Crystal record: LaY3Si4 (Amm2)

LaY3Si4 was modelled from LaSi (Cmcm) by replacing 75% of the La by Y in an ordered pattern.

Structure relaxed by r2SCAN in a DFT program. Relaxed separately: the hybrid HISS+SOC, PBEsol and the machine-learned potential MACE-MPA-0.

Computing times, on virtual CPUs of a shared AMD EPYC server
Method | k-points | One run
r2SCAN | 9×9×6 | 2.1 min on 1 CPU
PBEsol | 9×9×6 | 97 s on 1 CPU
HISS+SOC | 7×7×5 | 3.4 min on 16 CPUs
MACE-MPA-0 | n/a | under 1 s on 1 CPU
One run is the wall time to compute the 8-atom cell from scratch, at fixed geometry with those k-points, plus any analysis of its bands, orbitals and charges, which differs between methods.

HISS+SOC tends to make a metal's bands too wide and its moments too large, so a GGA is often nearer to measurement. HISS is a doubly range-separated hybrid on PBE, with exact exchange only at middle range. The density of states is a broadened average over interpolated bands, and can be 20% or more from the value at the Fermi level itself.

Property | r2SCAN | HISS+SOC | PBEsol | MACE-MPA-0
Formation energy (eV/atom) | −0.836 | n/a | −0.843 | −0.781
Volume per atom (Å³) | 22.78 | 22.52 | 22.00 | 22.76
Bulk modulus (GPa) | 82 | n/a | 86 | 74
Density of states within 0.4 eV of E_F (states/eV per atom) | 0.55 | 0.47 | 0.59 | n/a
Shear modulus (GPa) | 60 | n/a | 61 | 55
Debye temperature from elasticity (K) | 413 | n/a | 414 | 396

It has no band gap in r2SCAN. It has none in HISS+SOC either.

At 0 K, PBEsol finds no imaginary vibration at the zone centre. Its r2SCAN energy of mixing from LaSi and YSi in the Cmcm structure is +33 meV/atom.

data_LaY3Si4
_symmetry_space_group_name_H-M 'Amm2'
_symmetry_Int_Tables_number 38
_cell_length_a 6.463
_cell_length_b 4.423
_cell_length_c 12.753
_cell_angle_alpha 90
_cell_angle_beta 90
_cell_angle_gamma 90
loop_
_atom_site_label
_atom_site_fract_x
_atom_site_fract_y
_atom_site_fract_z
Si1 0.3033 0 0.4005
Si2 0.1868 0 0.5972
La1 0.5 0 0.0537
Y1 0 0 0.95
Y2 0.5 0 0.7775
Y3 0 0 0.2234